Computed properties of Cd3MgCo2O6 (P31m)

This crystal was modelled from CdZnO2 (P3m1; itself made from ZnO by substitution) by replacing 33.3% of the Zn by Mg in an ordered pattern, then replacing Zn by Co.

r2SCAN: meta-GGA DFT (our DFT code), gave the structure
PBEsol: plane-wave DFT (our DFT code), relaxed for itself
PET-OMat-S: machine-learned potential, relaxed for itself

Computing times, on virtual CPUs of a shared Intel Xeon (Granite Rapids) server
Method | k-points | One run
r2SCAN (our DFT code) | 5×6×6 | 3.3 min on 4 CPUs
r2SCAN (VASP) | 5×6×6 | not given
PBEsol (our DFT code) | 5×6×6 | 1.9 min on 2 CPUs
r2SCAN+rVV10 (our DFT code) | 5×6×6 | 3.2 min on 2 CPUs
HSE06 (VASP) | 3×3×3 | not given
PET-OMat-S | n/a | under 1 s on 1 CPU
One run is the wall time to compute the 12-atom cell from scratch, at fixed geometry with those k-points, plus any analysis of its bands, orbitals and charges, which differs between methods.

r2SCAN often misses the gap of magnetic compounds like this one. The density of states is a broadened average over interpolated bands, and can be 20% or more from the value at the Fermi level itself. Bulk Cd3MgCo2O6 was computed with parallel spins. At its relaxed geometry under PBEsol, the lower of two antiparallel starts ends about 30 meV per magnetic atom lower, so the moment, gap and stability given are not the ground state's.

data_Cd3MgCo2O6
_symmetry_space_group_name_H-M 'P31m'
_symmetry_Int_Tables_number 157
_cell_length_a 5.862
_cell_length_b 5.862
_cell_length_c 5.614
_cell_angle_alpha 90
_cell_angle_beta 90
_cell_angle_gamma 120
loop_
_atom_site_label
_atom_site_fract_x
_atom_site_fract_y
_atom_site_fract_z
O1 0 0 0.8514
O2 0.3333 0.6667 0.8431
O3 0 0.6678 0.4024
Mg1 0 0 0.506
Co1 0.3333 0.6667 0.4993
Cd1 0 0.6651 0.0109

Property | Method and value
Formation energy (eV/atom) | r2SCAN gives −1.369, PBEsol gives −1.074
Spin moment per atom (μB) | r2SCAN gives 0.50, PBEsol gives 0.51
Volume per atom (Å³) | r2SCAN gives 13.93, PBEsol gives 13.65, PET-OMat-S gives 14.56
Bulk modulus (GPa) | PET-OMat-S gives 103
Density of states within 0.4 eV of E_F (states/eV per atom) | r2SCAN gives 0.35, PBEsol gives 0.45

It has no band gap in r2SCAN, and the states at the Fermi level are mainly Co d.

At 0 K, PET-OMat-S finds no imaginary vibration at the zone centre.